Relaxed structures: In4Al2N5As

One point defect at a time was put into In4Al2N5As: N vacancy (next to 4 In); Al vacancy (4-fold site); As-on-In antisite (site 3 of 4). The perfect cell has 36 atoms. Its lattice was held, and the atoms relaxed.

In4Al2N5As (Cm), relaxed in r2SCAN+rVV10:
{"group": "Cm", "cell": {"a": 13.369, "b": 3.416, "c": 8.328, "beta": 106.23}, "sites": [["Al", "2a", 0.3006, 0.5, 0.5203], ["Al", "2a", 0.3894, 0, 0.2757], ["As", "2a", 0.1705, 0.5, 0.6688], ["In", "2a", 0.0298, 0, 0.5963], ["In", "2a", 0.1088, 0, 0.2437], ["In", "2a", 0.227, 0.5, 0.9867], ["In", "2a", 0.4349, 0, 0.8915], ["N", "2a", 0.0907, 0.5, 0.0791], ["N", "2a", 0.2856, 0, 0.4008], ["N", "2a", 0.3281, 0, 0.047], ["N", "2a", 0.412, 0.5, 0.7215], ["N", "2a", 0.4626, 0.5, 0.3286]]}

A neutral N vacancy (next to 4 In) in In4Al2N5As (Cm), 36-atom cell, relaxed in r2SCAN:
35
Lattice="2.263 0 -8.0391 -6.6958 -5.1337 0.0443 -6.6958 5.1337 0.0443" pbc="T T T"
In -0.783 -1.744 -7.929
In -7.456 0 -7.906
In -0.783 1.744 -7.929
In -3.818 -3.403 -7.141
In -3.818 3.403 -7.141
In -3.731 0 -7.045
N -10.602 0 -5.751
N -3.878 -1.73 -5.726
N -3.878 1.73 -5.726
As -0.771 -1.727 -5.368
As -0.771 1.727 -5.368
As -7.465 0 -5.335
In 0.945 0 -4.789
In -5.737 -1.704 -4.711
In -5.737 1.704 -4.711
Al -2.85 -1.727 -4.129
Al -9.567 0 -4.131
Al -2.85 1.727 -4.129
N -9.684 -1.707 -3.19
N -2.894 0 -3.188
N -9.684 1.707 -3.19
N -5.434 -1.692 -2.578
N -12.188 0 -2.554
N -5.434 1.692 -2.578
Al -4.618 -3.424 -2.185
Al -4.562 0 -2.164
Al -4.618 3.424 -2.185
In -7.627 -1.51 -1.905
In -0.918 0 -1.935
In -7.627 1.51 -1.905
N -7.72 -3.33 -0.64
N -7.72 3.33 -0.64
N -10.979 -1.696 -0.312
N -4.231 0 -0.334
N -10.979 1.696 -0.312

A neutral N vacancy (next to 4 In) in In4Al2N5As (Cm), 36-atom cell, relaxed in PBEsol:
35
Lattice="2.2682 0 -8.0345 -6.6771 -5.1232 0.0539 -6.6771 5.1232 0.0539" pbc="T T T"
In -0.763 -1.742 -7.933
In -7.406 0 -7.929
In -0.763 1.742 -7.933
In -3.792 -3.399 -7.122
In -3.792 3.399 -7.122
In -3.7 0 -7.038
N -3.855 -1.724 -5.719
N -10.559 0 -5.725
N -3.855 1.724 -5.719
As -0.779 -1.73 -5.373
As -7.46 0 -5.353
As -0.779 1.73 -5.373
In 0.949 0 -4.795
In -5.713 -1.691 -4.707
In -5.713 1.691 -4.707
Al -2.845 -1.721 -4.101
Al -9.538 0 -4.091
Al -2.845 1.721 -4.101
N -9.64 -1.704 -3.155
N -2.874 0 -3.168
N -9.64 1.704 -3.155
N -5.42 -1.687 -2.577
N -5.42 1.687 -2.577
N -12.154 0 -2.544
Al -4.609 -3.417 -2.176
Al -4.553 0 -2.155
Al -4.609 3.417 -2.176
In -7.599 -1.509 -1.876
In -0.91 0 -1.928
In -7.599 1.509 -1.876
N -7.688 -3.328 -0.621
N -7.688 3.328 -0.621
N -10.953 -1.694 -0.29
N -4.217 0 -0.322
N -10.953 1.694 -0.29

A neutral N vacancy (next to 4 In) in In4Al2N5As (Cm), 36-atom cell, relaxed in r2SCAN+rVV10:
35
Lattice="2.2667 0 -8.0132 -6.6845 -5.124 0.0505 -6.6845 5.124 0.0505" pbc="T T T"
In -0.77 -1.739 -7.903
In -7.415 0 -7.87
In -0.77 1.739 -7.903
In -3.799 -3.399 -7.116
In -3.799 3.399 -7.116
In -3.724 0 -7.02
N -3.869 -1.727 -5.706
N -10.578 0 -5.722
N -3.869 1.727 -5.706
As -0.772 -1.723 -5.347
As -7.453 0 -5.305
As -0.772 1.723 -5.347
In 0.948 0 -4.78
In -5.725 -1.702 -4.693
In -5.725 1.702 -4.693
Al -2.845 -1.722 -4.107
Al -9.548 0 -4.101
Al -2.845 1.722 -4.107
N -9.664 -1.704 -3.164
N -2.888 0 -3.17
N -9.664 1.704 -3.164
N -5.423 -1.691 -2.563
N -5.423 1.691 -2.563
N -12.165 0 -2.535
Al -4.61 -3.419 -2.17
Al -4.557 0 -2.151
Al -4.61 3.419 -2.17
In -7.613 -1.504 -1.899
In -0.913 0 -1.933
In -7.613 1.504 -1.899
N -7.703 -3.323 -0.634
N -7.703 3.323 -0.634
N -10.954 -1.689 -0.295
N -4.23 0 -0.323
N -10.954 1.689 -0.295

A neutral Al vacancy (4-fold site) in In4Al2N5As (Cm), 36-atom cell, relaxed in r2SCAN:
35
Lattice="2.263 0 -8.0391 -6.6958 -5.1337 0.0443 -6.6958 5.1337 0.0443" pbc="T T T"
In -0.854 -1.741 -7.898
In -3.91 -3.422 -7.091
In -3.864 0.015 -7.097
In -3.853 3.417 -7.108
N -3.943 -1.687 -5.721
N -10.577 -0.023 -5.677
N -3.807 1.723 -5.713
As -0.643 1.621 -5.567
As -7.468 0.501 -5.412
As -7.516 3.063 -5.286
In -5.887 -1.564 -4.789
In 0.969 -0.131 -4.745
In -5.391 1.89 -4.371
Al -2.611 1.721 -4.202
Al -2.963 -1.731 -4.087
Al -9.488 -0.015 -4.095
N -9.149 -1.709 -3.372
N -2.888 0.007 -3.186
N -9.649 1.687 -3.104
N -5.726 -4.83 -2.693
N -5.433 -1.698 -2.694
N -5.693 1.373 -2.459
Al -4.676 -3.386 -2.213
Al -4.617 -0.078 -2.151
In -7.552 -1.697 -1.899
In -0.93 -0.012 -1.894
In -7.673 1.678 -1.828
N -7.769 -3.403 -0.574
N -7.79 -0.039 -0.508
N -7.792 3.412 -0.528
N -4.396 -3.39 -0.367
N -4.319 -0.058 -0.31
N -11.018 -1.694 -0.102
In -3.159 1.738 -0.103
In -9.868 0.011 0.057

A neutral Al vacancy (4-fold site) in In4Al2N5As (Cm), 36-atom cell, relaxed in PBEsol:
35
Lattice="2.2682 0 -8.0345 -6.6771 -5.1232 0.0539 -6.6771 5.1232 0.0539" pbc="T T T"
In -0.833 -1.735 -7.891
In -3.883 -3.416 -7.069
In -3.837 0.015 -7.08
In -3.823 3.41 -7.094
N -3.928 -1.683 -5.711
N -10.535 -0.024 -5.657
N -3.783 1.719 -5.705
As -0.652 1.603 -5.564
As -7.469 0.491 -5.407
As -7.516 3.071 -5.276
In -5.879 -1.564 -4.789
In 0.969 -0.151 -4.75
In -5.396 1.862 -4.393
Al -2.607 1.714 -4.171
Al -2.967 -1.724 -4.059
Al -9.467 -0.017 -4.054
N -9.108 -1.707 -3.338
N -2.872 0.011 -3.163
N -9.608 1.684 -3.072
N -5.697 -4.838 -2.689
N -5.408 -1.69 -2.697
N -5.66 1.403 -2.455
Al -4.662 -3.382 -2.202
Al -4.599 -0.066 -2.143
In -7.511 -1.692 -1.883
In -0.916 -0.014 -1.893
In -7.64 1.681 -1.821
N -7.735 -3.396 -0.561
N -7.756 -0.033 -0.501
N -7.763 3.406 -0.515
N -4.385 -3.381 -0.353
N -4.308 -0.053 -0.298
N -10.985 -1.69 -0.098
In -3.141 1.737 -0.104
In -9.832 0.011 0.059

A neutral Al vacancy (4-fold site) in In4Al2N5As (Cm), 36-atom cell, relaxed in r2SCAN+rVV10:
35
Lattice="2.2667 0 -8.0132 -6.6845 -5.124 0.0505 -6.6845 5.124 0.0505" pbc="T T T"
In -0.843 -1.739 -7.865
In -3.893 -3.417 -7.064
In -3.848 0.017 -7.067
In -3.842 3.406 -7.083
N -3.93 -1.685 -5.698
N -10.552 -0.025 -5.651
N -3.798 1.721 -5.687
As -0.645 1.626 -5.559
As -7.452 0.502 -5.378
As -7.503 3.056 -5.253
In -5.874 -1.556 -4.777
In 0.967 -0.126 -4.748
In -5.373 1.906 -4.336
Al -2.602 1.717 -4.181
Al -2.957 -1.728 -4.064
Al -9.473 -0.021 -4.066
N -9.141 -1.71 -3.339
N -2.879 0.007 -3.168
N -9.628 1.681 -3.079
N -5.71 -4.827 -2.687
N -5.419 -1.695 -2.684
N -5.675 1.38 -2.427
Al -4.666 -3.383 -2.202
Al -4.607 -0.079 -2.137
In -7.532 -1.694 -1.888
In -0.922 -0.018 -1.891
In -7.661 1.672 -1.817
N -7.75 -3.4 -0.568
N -7.775 -0.041 -0.496
N -7.779 3.403 -0.517
N -4.388 -3.384 -0.359
N -4.31 -0.06 -0.299
N -11.003 -1.691 -0.104
In -3.151 1.735 -0.123
In -9.849 0.01 0.067

A neutral As-on-In antisite (site 3 of 4) in In4Al2N5As (Cm), 36-atom cell, relaxed in r2SCAN:
36
Lattice="2.263 0 -8.0391 -6.6958 -5.1337 0.0443 -6.6958 5.1337 0.0443" pbc="T T T"
In -0.799 -1.779 -7.884
In -0.799 1.779 -7.884
In -3.9 -3.417 -7.079
In -3.677 0 -7.1
In -3.9 3.417 -7.079
N -3.883 -1.706 -5.736
N -10.632 0 -5.691
N -3.883 1.706 -5.736
As -7.562 0 -5.549
As -0.792 -1.749 -5.334
As -0.792 1.749 -5.334
In -5.774 -1.65 -4.778
In 0.891 0 -4.781
In -5.774 1.65 -4.778
Al -2.884 -1.722 -4.109
Al -9.55 0 -4.119
Al -2.884 1.722 -4.109
N -2.913 0 -3.179
N -9.594 -1.682 -3.132
N -9.594 1.682 -3.132
N -5.379 -1.736 -2.648
N -12.176 0 -2.564
N -5.379 1.736 -2.648
Al -4.592 -3.455 -2.209
Al -4.592 3.455 -2.209
Al -4.606 0 -2.134
In -7.555 -1.69 -1.87
In -0.954 0 -1.925
In -7.555 1.69 -1.87
N -7.233 0 -0.718
N -7.747 -3.409 -0.575
N -7.747 3.409 -0.575
N -11.059 -1.582 -0.267
N -4.146 0 -0.331
N -11.059 1.582 -0.267
As -9.983 0 0.029

A neutral As-on-In antisite (site 3 of 4) in In4Al2N5As (Cm), 36-atom cell, relaxed in PBEsol:
36
Lattice="2.2682 0 -8.0345 -6.6771 -5.1232 0.0539 -6.6771 5.1232 0.0539" pbc="T T T"
In -0.781 -1.773 -7.886
In -0.781 1.773 -7.886
In -3.869 -3.407 -7.067
In -3.661 0 -7.091
In -3.869 3.407 -7.067
N -3.853 -1.699 -5.728
N -10.583 0 -5.677
N -3.853 1.699 -5.728
As -7.546 0 -5.542
As -0.785 -1.754 -5.339
As -0.785 1.754 -5.339
In -5.743 -1.636 -4.772
In 0.901 0 -4.788
In -5.743 1.636 -4.772
Al -2.863 -1.72 -4.093
Al -9.521 0 -4.086
Al -2.863 1.72 -4.093
N -2.884 0 -3.166
N -9.555 -1.682 -3.104
N -9.555 1.682 -3.104
N -5.372 -1.718 -2.637
N -12.136 0 -2.551
N -5.372 1.718 -2.637
Al -4.582 -3.441 -2.198
Al -4.582 3.441 -2.198
Al -4.57 0 -2.14
In -7.529 -1.68 -1.855
In -0.934 0 -1.923
In -7.529 1.68 -1.855
N -7.717 -3.402 -0.566
N -7.342 0 -0.629
N -7.717 3.402 -0.566
N -11.029 -1.599 -0.251
N -4.149 0 -0.325
N -11.029 1.599 -0.251
As -9.929 0 0.021

A neutral As-on-In antisite (site 3 of 4) in In4Al2N5As (Cm), 36-atom cell, relaxed in r2SCAN+rVV10:
36
Lattice="2.2667 0 -8.0132 -6.6845 -5.124 0.0505 -6.6845 5.124 0.0505" pbc="T T T"
In -0.767 -1.772 -7.845
In -0.767 1.772 -7.845
In -3.856 -3.416 -7.054
In -3.856 3.416 -7.054
In -3.646 0 -7.043
N -3.893 -1.707 -5.711
N -10.62 0 -5.661
N -3.893 1.707 -5.711
As -7.542 0 -5.51
As -0.856 -1.732 -5.297
As -0.856 1.732 -5.297
In -5.79 -1.69 -4.775
In 0.866 0 -4.779
In -5.79 1.69 -4.775
Al -9.539 0 -4.096
Al -2.959 -1.691 -4.025
Al -2.959 1.691 -4.025
N -9.564 -1.665 -3.099
N -2.931 0 -3.115
N -9.564 1.665 -3.099
N -5.343 -1.798 -2.674
N -5.343 1.798 -2.674
N -12.167 0 -2.55
Al -4.579 -3.477 -2.196
Al -4.579 3.477 -2.196
Al -4.907 0 -1.962
In -7.564 -1.721 -1.908
In -0.987 0 -1.934
In -7.564 1.721 -1.908
N -6.757 0 -1.028
N -7.714 -3.392 -0.56
N -7.714 3.392 -0.56
N -10.988 -1.544 -0.251
N -4.108 0 -0.268
N -10.988 1.544 -0.251
As -9.912 0 0.068
